Relaxed structures: WO3

The crystal structure of WO3 was changed from P6/mmm to P4/nmm or Pm-3m. The composition was held, and the atoms and the lattice relaxed within each structure's symmetry.

WO3 (P6/mmm), relaxed in LDA (GPAW):
{"group": "P6/mmm", "cell": {"a": 7.322, "c": 3.764}, "sites": [["O", "3g", 0, 0.5, 0.5], ["O", "6l", 0.2148, 0.4295, 0], ["W", "3f", 0, 0.5, 0]]}

WO3 (Pm-3m), relaxed in PBE (CP2K):
{"group": "Pm-3m", "cell": {"a": 3.808}, "sites": [["O", "3d", 0, 0, 0.5], ["W", "1a", 0, 0, 0]]}
